Relaxed structures: Hf8C5

One point defect at a time was put into Hf8C5: C vacancy (site 3 of 3); H interstitial. The perfect cell has 26 atoms. Its lattice was held, and the atoms relaxed.

Hf8C5 (R-3m), relaxed in r2SCAN:
{"group": "R-3m", "cell": {"a": 6.555, "c": 15.971}, "sites": [["C", "3a", 0, 0, 0], ["C", "3b", 0, 0, 0.5], ["C", "9d", 0, 0.5, 0.5], ["Hf", "6c", 0, 0, 0.2443], ["Hf", "18h", 0.0075, 0.5038, 0.7536]]}

A neutral C vacancy (site 3 of 3) in Hf8C5 (R-3m), 26-atom cell, relaxed in r2SCAN:
{"group": "R-3m", "cell": {"a": 6.555, "c": 31.941}, "sites": [["C", "3b", 0, 0, 0.5], ["C", "6c", 0, 0, 0.2499], ["C", "18h", 0.0009, 0.5005, 0.7493], ["Hf", "6c", 0, 0, 0.1211], ["Hf", "6c", 0, 0, 0.3765], ["Hf", "18h", 0.0028, 0.5014, 0.3773], ["Hf", "18h", 0.0092, 0.5046, 0.123]]}

A neutral C vacancy (site 3 of 3) in Hf8C5 (R-3m), 26-atom cell, relaxed in PBE:
{"group": "R-3m", "cell": {"a": 6.571, "c": 32.045}, "sites": [["C", "3b", 0, 0, 0.5], ["C", "6c", 0, 0, 0.2499], ["C", "18h", 0.0008, 0.5004, 0.7494], ["Hf", "6c", 0, 0, 0.1213], ["Hf", "6c", 0, 0, 0.3765], ["Hf", "18h", 0.0025, 0.5013, 0.3773], ["Hf", "18h", 0.009, 0.5045, 0.123]]}

A neutral H interstitial in Hf8C5 (R-3m), 26-atom cell, relaxed in r2SCAN:
{"group": "C2/m", "cell": {"a": 11.354, "b": 6.555, "c": 11.3, "beta": 109.57}, "sites": [["C", "2a", 0, 0, 0], ["C", "2d", 0, 0.5, 0.5], ["C", "4i", 0.2493, 0.5, 0.2489], ["C", "4i", 0.25, 0.5, 0.7491], ["C", "8j", 0.0003, 0.2504, 0.7502], ["H", "2b", 0, 0.5, 0], ["Hf", "4i", 0.1192, 0.5, 0.3691], ["Hf", "4i", 0.1203, 0, 0.8703], ["Hf", "4i", 0.121, 0, 0.3656], ["Hf", "4i", 0.1234, 0.5, 0.8656], ["Hf", "8j", 0.1251, 0.2554, 0.6307], ["Hf", "8j", 0.1254, 0.2427, 0.131]]}

A neutral H interstitial in Hf8C5 (R-3m), 26-atom cell, relaxed in PBE:
{"group": "C2/m", "cell": {"a": 11.382, "b": 6.571, "c": 11.335, "beta": 109.55}, "sites": [["C", "2a", 0, 0, 0], ["C", "2d", 0, 0.5, 0.5], ["C", "4i", 0.2494, 0.5, 0.2491], ["C", "4i", 0.25, 0.5, 0.749], ["C", "8j", 0.0004, 0.2503, 0.7502], ["H", "2b", 0, 0.5, 0], ["Hf", "4i", 0.1192, 0.5, 0.3692], ["Hf", "4i", 0.1203, 0, 0.8703], ["Hf", "4i", 0.1212, 0, 0.3661], ["Hf", "4i", 0.1235, 0.5, 0.866], ["Hf", "8j", 0.1251, 0.2554, 0.6306], ["Hf", "8j", 0.1254, 0.2428, 0.131]]}
